Computed properties of Zr3HfS8 (P-43m)

This crystal was derived from Zr3TiO8 (P-42m; itself made from ZrO2 by substitution) by replacing O by S, then replacing Ti by Hf.

We optimised the atoms and lattice with plane-wave PBEsol in VASP, keeping the symmetry. We then ran the hybrid HSEsol (VASP) and GLLB-SC (GPAW) on the result. For comparison we relaxed it with the machine-learned potential PET-OMAD-S.

Computing times, on virtual CPUs of a shared server
Method | k-points | One run
PBEsol (VASP) | 4×4×4 | not given
GLLB-SC (GPAW) | 4×4×4 | 77 s on 2 CPUs
HSEsol (VASP) | 2×2×2 | not given
PET-OMAD-S | n/a | under 1 s on 1 CPU
One run is the wall time to compute the 12-atom cell from scratch, at fixed geometry with those k-points, plus any analysis of its bands, orbitals and charges, which differs between methods.

A machine-learned potential finds that this structure, once disturbed, distorts and gains at least 173 meV per atom. The formation energy's elemental references include the S8 molecule.

data_Zr3HfS8
_symmetry_space_group_name_H-M 'P-43m'
_symmetry_Int_Tables_number 215
_cell_length_a 6.207
_cell_length_b 6.207
_cell_length_c 6.207
_cell_angle_alpha 90
_cell_angle_beta 90
_cell_angle_gamma 90
loop_
_atom_site_label
_atom_site_fract_x
_atom_site_fract_y
_atom_site_fract_z
S1 0.2734 0.2734 0.7266
S2 0.212 0.212 0.212
Hf1 0.5 0.5 0.5
Zr1 0 0 0.5

Hf has 8 S at 2.44 to 3.10 Å; Zr has 8 S at 2.58 to 2.78 Å.

Property | Method and value
Band gap (eV) | PBEsol gives 0.86, HSEsol gives 1.76, GLLB-SC gives 2.12
Formation energy (eV/atom) | PBEsol gives −1.406, PET-OMAD-S gives −1.415
Volume per atom (Å³) | PBEsol gives 19.93, PET-OMAD-S gives 20.05
Harmonic-mean electron mass (m_e) | PBEsol gives 0.363, GLLB-SC gives 0.504

In PBEsol the gap is direct; the valence edge is mainly S p; the conduction edge is mainly Zr d.

At 0 K, PET-OMAD-S finds it unstable against strain.